RuNbN2 (Pmm2)

RuNbN2 was built from TaNbN2 (Pmm2; itself made from TaN by substitution) by replacing Ta by Ru.

Structure relaxed by PBEsol in the program VASP. Relaxed separately: the machine-learned potential PET-OMAD-S.

Computing times, on virtual CPUs of a shared server
Method | k-points | One run
PBEsol (VASP) | 13×13×8 | 95 s on 1 CPU
r2SCAN (VASP) | 13×13×8 | 4.6 min on 2 CPUs
PET-OMAD-S | n/a | under 1 s on 1 CPU
One run is the wall time to compute the 4-atom cell from scratch, at fixed geometry with those k-points, plus any analysis of its bands, orbitals and charges, which differs between methods.

A machine-learned potential finds that this structure, once disturbed, distorts and gains at least 102 meV per atom. The density of states is a broadened average over interpolated bands, and can be 20% or more from the value at the Fermi level itself. The Fermi velocity is from interpolated bands, which at times puts it 10 to 20% too low.

data_RuNbN2
_symmetry_space_group_name_H-M 'Pmm2'
_symmetry_Int_Tables_number 25
_cell_length_a 2.824
_cell_length_b 2.885
_cell_length_c 5.139
_cell_angle_alpha 90
_cell_angle_beta 90
_cell_angle_gamma 90
loop_
_atom_site_label
_atom_site_fract_x
_atom_site_fract_y
_atom_site_fract_z
N1 0 0.5 0.1648
N2 0 0 0.6294
Nb1 0.5 0.5 0.4945
Ru1 0.5 0 0.0446

Property | Method and value
Formation energy (eV/atom) | PBEsol gives −0.428, PET-OMAD-S gives −0.387
Volume per atom (Å³) | PBEsol gives 10.47, PET-OMAD-S gives 10.74
Density of states at E_F (states/eV per atom) | PBEsol gives 0.50
Mean Fermi velocity (10⁵ m/s) | PBEsol gives 3.5

It has no band gap in PBEsol, and the states at the Fermi level are mainly Ru d.

At 0 K, PET-OMAD-S finds it unstable, with imaginary vibration at the zone centre (down to 53i cm⁻¹).